Relaxed structures: Mg3CdZn2Se6

In Mg3CdZn2Se6, every Se atom was replaced by S or Te. Each began in the structure of Mg3CdZn2Se6, and the atoms and the lattice relaxed within its symmetry.

Mg3CdZn2Se6 (P3m1), relaxed in PBEsol (SIESTA):
{"group": "P3m1", "cell": {"a": 4.172, "c": 20.465}, "sites": [["Cd", "1b", "1/3", "2/3", 0.6648], ["Mg", "1a", 0, 0, 0.4931], ["Mg", "1b", "1/3", "2/3", 0.1669], ["Mg", "1c", "2/3", "1/3", 0.8409], ["Se", "1a", 0, 0, 0.3665], ["Se", "1a", 0, 0, 0.8834], ["Se", "1b", "1/3", "2/3", 0.0404], ["Se", "1b", "1/3", "2/3", 0.5361], ["Se", "1c", "2/3", "1/3", 0.2095], ["Se", "1c", "2/3", "1/3", 0.7146], ["Zn", "1a", 0, 0, 0.0039], ["Zn", "1c", "2/3", "1/3", 0.33]]}

Mg3CdZn2S6 (P3m1), relaxed in PBEsol (SIESTA):
{"group": "P3m1", "cell": {"a": 3.969, "c": 19.509}, "sites": [["Cd", "1b", "1/3", "2/3", 0.6645], ["Mg", "1a", 0, 0, 0.4925], ["Mg", "1b", "1/3", "2/3", 0.1669], ["Mg", "1c", "2/3", "1/3", 0.8414], ["S", "1a", 0, 0, 0.3662], ["S", "1a", 0, 0, 0.884], ["S", "1b", "1/3", "2/3", 0.0406], ["S", "1b", "1/3", "2/3", 0.5355], ["S", "1c", "2/3", "1/3", 0.2096], ["S", "1c", "2/3", "1/3", 0.7154], ["Zn", "1a", 0, 0, 0.004], ["Zn", "1c", "2/3", "1/3", 0.3295]]}

Mg3CdZn2Te6 (P3m1), relaxed in PBEsol (SIESTA):
{"group": "P3m1", "cell": {"a": 4.494, "c": 22.101}, "sites": [["Cd", "1b", "1/3", "2/3", 0.6652], ["Mg", "1a", 0, 0, 0.494], ["Mg", "1b", "1/3", "2/3", 0.1664], ["Mg", "1c", "2/3", "1/3", 0.8389], ["Te", "1a", 0, 0, 0.367], ["Te", "1a", 0, 0, 0.8832], ["Te", "1b", "1/3", "2/3", 0.0395], ["Te", "1b", "1/3", "2/3", 0.5381], ["Te", "1c", "2/3", "1/3", 0.2107], ["Te", "1c", "2/3", "1/3", 0.7123], ["Zn", "1a", 0, 0, 0.0036], ["Zn", "1c", "2/3", "1/3", 0.3311]]}

Mg3CdZn2S6 (P3m1), held on the lattice of Mg3CdZn2Se6, relaxed in PBE (VASP):
{"group": "P3m1", "cell": {"a": 4.2, "c": 20.632}, "sites": [["Cd", "1b", "1/3", "2/3", 0.666], ["Mg", "1a", 0, 0, 0.4933], ["Mg", "1b", "1/3", "2/3", 0.1675], ["Mg", "1c", "2/3", "1/3", 0.8417], ["S", "1a", 0, 0, 0.367], ["S", "1a", 0, 0, 0.8831], ["S", "1b", "1/3", "2/3", 0.0412], ["S", "1b", "1/3", "2/3", 0.5353], ["S", "1c", "2/3", "1/3", 0.2089], ["S", "1c", "2/3", "1/3", 0.7157], ["Zn", "1a", 0, 0, 0.0022], ["Zn", "1c", "2/3", "1/3", 0.328]]}

Mg3CdZn2S6 (P3m1), held on the lattice of Mg3CdZn2Se6, relaxed in PBEsol (SIESTA):
{"group": "P3m1", "cell": {"a": 4.172, "c": 20.465}, "sites": [["Cd", "1b", "1/3", "2/3", 0.6659], ["Mg", "1a", 0, 0, 0.4938], ["Mg", "1b", "1/3", "2/3", 0.1674], ["Mg", "1c", "2/3", "1/3", 0.8411], ["S", "1a", 0, 0, 0.3665], ["S", "1a", 0, 0, 0.8835], ["S", "1b", "1/3", "2/3", 0.0401], ["S", "1b", "1/3", "2/3", 0.5367], ["S", "1c", "2/3", "1/3", 0.2098], ["S", "1c", "2/3", "1/3", 0.714], ["Zn", "1a", 0, 0, 0.0024], ["Zn", "1c", "2/3", "1/3", 0.3288]]}
